Relaxed structures: Ba2SrPd

The amount of Cd in Ba2SrPd was varied, by putting it in place of one Pd atom in cells of 36 and 20 atoms. In each cell the atoms and the lattice relaxed.

Ba2SrPd (Immm), relaxed in HSE06 (our DFT code):
{"group": "Immm", "cell": {"a": 4.657, "b": 6.192, "c": 13.821}, "sites": [["Ba", "4i", 0, 0, 0.3459], ["Pd", "2d", 0, 0.5, 0], ["Sr", "2a", 0, 0, 0]]}

Ba2SrPd (Immm), relaxed in optB88-vdW (CP2K):
{"group": "Immm", "cell": {"a": 4.627, "b": 6.095, "c": 13.557}, "sites": [["Ba", "4i", 0, 0, 0.3411], ["Pd", "2d", 0, 0.5, 0], ["Sr", "2a", 0, 0, 0]]}

Cd substituting for Pd in Ba2SrPd (Immm), 11.1% Cd, relaxed in r2SCAN (our DFT code):
{"group": "Immm", "cell": {"a": 13.782, "b": 14.017, "c": 18.631}, "sites": [["Ba", "4f", 0.1538, 0.5, 0], ["Ba", "8m", 0.1537, 0.5, 0.3355], ["Ba", "8n", 0.1612, 0.181, 0], ["Ba", "16o", 0.1533, 0.1669, 0.3335], ["Cd", "2a", 0, 0, 0], ["Pd", "4g", 0, 0.336, 0], ["Pd", "4i", 0, 0, 0.3359], ["Pd", "8l", 0, 0.3336, 0.3339], ["Sr", "2c", 0, 0, 0.5], ["Sr", "4h", 0, 0.3307, 0.5], ["Sr", "4i", 0, 0, 0.1739], ["Sr", "8l", 0, 0.334, 0.1676]]}

Cd substituting for Pd in Ba2SrPd (Immm), 11.1% Cd, relaxed in PBEsol (our DFT code):
{"group": "Immm", "cell": {"a": 13.295, "b": 13.654, "c": 18.336}, "sites": [["Ba", "4f", 0.1574, 0.5, 0], ["Ba", "8m", 0.1568, 0.5, 0.3358], ["Ba", "8n", 0.1646, 0.1811, 0], ["Ba", "16o", 0.1564, 0.1667, 0.333], ["Cd", "2a", 0, 0, 0], ["Pd", "4g", 0, 0.3358, 0], ["Pd", "4i", 0, 0, 0.3358], ["Pd", "8l", 0, 0.3335, 0.3338], ["Sr", "2c", 0, 0, 0.5], ["Sr", "4h", 0, 0.3304, 0.5], ["Sr", "4i", 0, 0, 0.1739], ["Sr", "8l", 0, 0.3345, 0.1674]]}

Cd substituting for Pd in Ba2SrPd (Immm), 11.1% Cd, relaxed in HSE06 (our DFT code):
{"group": "Immm", "cell": {"a": 13.872, "b": 14.105, "c": 18.745}, "sites": [["Ba", "4f", 0.1536, 0.5, 0], ["Ba", "8m", 0.1532, 0.5, 0.3354], ["Ba", "8n", 0.1607, 0.1816, 0], ["Ba", "16o", 0.1529, 0.1668, 0.3335], ["Cd", "2a", 0, 0, 0], ["Pd", "4g", 0, 0.3362, 0], ["Pd", "4i", 0, 0, 0.336], ["Pd", "8l", 0, 0.3335, 0.3338], ["Sr", "2c", 0, 0, 0.5], ["Sr", "4h", 0, 0.3308, 0.5], ["Sr", "4i", 0, 0, 0.1743], ["Sr", "8l", 0, 0.3341, 0.1676]]}

Cd substituting for Pd in Ba2SrPd (Immm), 11.1% Cd, relaxed in optB88-vdW (CP2K):
{"group": "Immm", "cell": {"a": 13.575, "b": 13.999, "c": 18.45}, "sites": [["Ba", "4f", 0.1591, 0.5, 0], ["Ba", "8m", 0.1582, 0.5, 0.3357], ["Ba", "8n", 0.1654, 0.1803, 0], ["Ba", "16o", 0.1578, 0.1667, 0.3329], ["Cd", "2a", 0, 0, 0], ["Pd", "4g", 0, 0.3359, 0], ["Pd", "4i", 0, 0, 0.3361], ["Pd", "8l", 0, 0.3335, 0.3337], ["Sr", "2c", 0, 0, 0.5], ["Sr", "4h", 0, 0.3308, 0.5], ["Sr", "4i", 0, 0, 0.1744], ["Sr", "8l", 0, 0.3346, 0.1673]]}

Cd substituting for Pd in Ba2SrPd (Immm), 20% Cd, relaxed in r2SCAN (our DFT code):
{"group": "C2/m", "cell": {"a": 15.465, "b": 13.785, "c": 11.315, "beta": 122.7}, "sites": [["Ba", "4h", 0, 0.3469, 0.5], ["Ba", "8j", 0.1071, 0.1593, 0.888], ["Ba", "8j", 0.1933, 0.3457, 0.2943], ["Cd", "2a", 0, 0, 0], ["Pd", "4i", 0.0945, 0.5, 0.3934], ["Pd", "4i", 0.2025, 0, 0.7962], ["Sr", "2c", 0, 0, 0.5], ["Sr", "4i", 0.1036, 0.5, 0.9008], ["Sr", "4i", 0.21, 0, 0.3142]]}

Cd substituting for Pd in Ba2SrPd (Immm), 20% Cd, relaxed in PBEsol (our DFT code):
{"group": "C2/m", "cell": {"a": 15.097, "b": 13.286, "c": 11.06, "beta": 122.21}, "sites": [["Ba", "4h", 0, 0.3439, 0.5], ["Ba", "8j", 0.1071, 0.1626, 0.8879], ["Ba", "8j", 0.1936, 0.3424, 0.2946], ["Cd", "2a", 0, 0, 0], ["Pd", "4i", 0.0944, 0.5, 0.393], ["Pd", "4i", 0.2023, 0, 0.7961], ["Sr", "2c", 0, 0, 0.5], ["Sr", "4i", 0.1036, 0.5, 0.9012], ["Sr", "4i", 0.2103, 0, 0.3147]]}

Cd substituting for Pd in Ba2SrPd (Immm), 20% Cd, relaxed in HSE06 (our DFT code):
{"group": "C2/m", "cell": {"a": 15.563, "b": 13.887, "c": 11.391, "beta": 122.71}, "sites": [["Ba", "4h", 0, 0.3475, 0.5], ["Ba", "8j", 0.1073, 0.1588, 0.8877], ["Ba", "8j", 0.1937, 0.3461, 0.2947], ["Cd", "2a", 0, 0, 0], ["Pd", "4i", 0.0946, 0.5, 0.3933], ["Pd", "4i", 0.2025, 0, 0.7961], ["Sr", "2c", 0, 0, 0.5], ["Sr", "4i", 0.1034, 0.5, 0.9011], ["Sr", "4i", 0.2104, 0, 0.3151]]}

Cd substituting for Pd in Ba2SrPd (Immm), 20% Cd, relaxed in optB88-vdW (CP2K):
{"group": "C2/m", "cell": {"a": 15.429, "b": 13.561, "c": 11.28, "beta": 123.1}, "sites": [["Ba", "4h", 0, 0.3425, 0.5], ["Ba", "8j", 0.1064, 0.1635, 0.8884], ["Ba", "8j", 0.1938, 0.341, 0.2944], ["Cd", "2a", 0, 0, 0], ["Pd", "4i", 0.0943, 0.5, 0.3928], ["Pd", "4i", 0.2019, 0, 0.7961], ["Sr", "2c", 0, 0, 0.5], ["Sr", "4i", 0.1037, 0.5, 0.9017], ["Sr", "4i", 0.2105, 0, 0.3162]]}
